Relaxed structures: Hf2ZrSe6

In Hf2ZrSe6, every Zr atom was replaced by Ti or Sn. Each began in the structure of Hf2ZrSe6, and the atoms and the lattice relaxed within its symmetry.

Hf2TiSe6 (P-3m1), held on the lattice of Hf2ZrSe6, relaxed in PBE+D3(BJ):
{"group": "P-3m1", "cell": {"a": 3.729, "c": 18.195}, "sites": [["Hf", "2c", 0, 0, 0.3296], ["Se", "2d", "1/3", "2/3", 0.08], ["Se", "2d", "1/3", "2/3", 0.4169], ["Se", "2d", "1/3", "2/3", 0.7576], ["Ti", "1a", 0, 0, 0]]}
